Relaxed structures: PbB2HfO6

In PbB2HfO6, every O atom was replaced by S or Se. Each began in the structure of PbB2HfO6, and the atoms and the lattice relaxed within its symmetry.

PbB2HfO6 (R-3), relaxed in PBEsol (our DFT code):
{"group": "R-3", "cell": {"a": 5.057, "c": 16.529}, "sites": [["B", "6c", 0, 0, 0.2395], ["Hf", "3b", 0, 0, 0.5], ["O", "18f", 0.0355, 0.4297, 0.9072], ["Pb", "3a", 0, 0, 0]]}

PbB2HfO6 (R-3), relaxed in LDA (VASP):
{"group": "R-3", "cell": {"a": 5.021, "c": 16.111}, "sites": [["B", "6c", 0, 0, 0.2407], ["Hf", "3b", 0, 0, 0.5], ["O", "18f", 0.0347, 0.605, 0.9081], ["Pb", "3a", 0, 0, 0]]}

PbB2HfO6 (R-3), relaxed in r2SCAN+rVV10 (VASP):
{"group": "R-3", "cell": {"a": 5.048, "c": 16.307}, "sites": [["B", "6c", 0, 0, 0.2402], ["Hf", "3b", 0, 0, 0.5], ["O", "18f", 0.0351, 0.6042, 0.9077], ["Pb", "3a", 0, 0, 0]]}

PbB2HfO6 (R-3), relaxed in MS-B86bl (VASP):
{"group": "R-3", "cell": {"a": 5.084, "c": 16.852}, "sites": [["B", "6c", 0, 0, 0.2382], ["Hf", "3b", 0, 0, 0.5], ["O", "18f", 0.035, 0.6037, 0.906], ["Pb", "3a", 0, 0, 0]]}

PbB2HfS6 (R-3), relaxed in PBEsol (our DFT code):
{"group": "R-3", "cell": {"a": 6.127, "c": 19.731}, "sites": [["B", "6c", 0, 0, 0.238], ["Hf", "3b", 0, 0, 0.5], ["Pb", "3a", 0, 0, 0], ["S", "18f", 0.0216, 0.3905, 0.9097]]}

PbB2HfS6 (R-3), relaxed in r2SCAN (our DFT code):
{"group": "R-3", "cell": {"a": 6.156, "c": 20.075}, "sites": [["B", "6c", 0, 0, 0.2376], ["Hf", "3b", 0, 0, 0.5], ["Pb", "3a", 0, 0, 0], ["S", "18f", 0.0228, 0.3912, 0.9091]]}

PbB2HfS6 (R-3), relaxed in LDA (VASP):
{"group": "R-3", "cell": {"a": 6.101, "c": 19.305}, "sites": [["B", "6c", 0, 0, 0.2389], ["Hf", "3b", 0, 0, 0.5], ["Pb", "3a", 0, 0, 0], ["S", "18f", 0.0213, 0.3921, 0.9104]]}

PbB2HfS6 (R-3), relaxed in MS-B86bl (VASP):
{"group": "R-3", "cell": {"a": 6.169, "c": 20.448}, "sites": [["B", "6c", 0, 0, 0.2365], ["Hf", "3b", 0, 0, 0.5], ["Pb", "3a", 0, 0, 0], ["S", "18f", 0.0223, 0.3911, 0.9082]]}

PbB2HfSe6 (R-3), relaxed in PBEsol (our DFT code):
{"group": "R-3", "cell": {"a": 6.461, "c": 20.388}, "sites": [["B", "6c", 0, 0, 0.2379], ["Hf", "3b", 0, 0, 0.5], ["Pb", "3a", 0, 0, 0], ["Se", "18f", 0.0168, 0.6322, 0.9108]]}

PbB2HfSe6 (R-3), relaxed in LDA (VASP):
{"group": "R-3", "cell": {"a": 6.434, "c": 19.966}, "sites": [["B", "6c", 0, 0, 0.2386], ["Hf", "3b", 0, 0, 0.5], ["Pb", "3a", 0, 0, 0], ["Se", "18f", 0.0163, 0.6307, 0.9115]]}

PbB2HfSe6 (R-3), relaxed in r2SCAN+rVV10 (VASP):
{"group": "R-3", "cell": {"a": 6.475, "c": 20.483}, "sites": [["B", "6c", 0, 0, 0.238], ["Hf", "3b", 0, 0, 0.5], ["Pb", "3a", 0, 0, 0], ["Se", "18f", 0.0174, 0.6329, 0.9108]]}

PbB2HfSe6 (R-3), relaxed in MS-B86bl (VASP):
{"group": "R-3", "cell": {"a": 6.502, "c": 21.202}, "sites": [["B", "6c", 0, 0, 0.2364], ["Hf", "3b", 0, 0, 0.5], ["Pb", "3a", 0, 0, 0], ["Se", "18f", 0.0168, 0.6327, 0.9093]]}
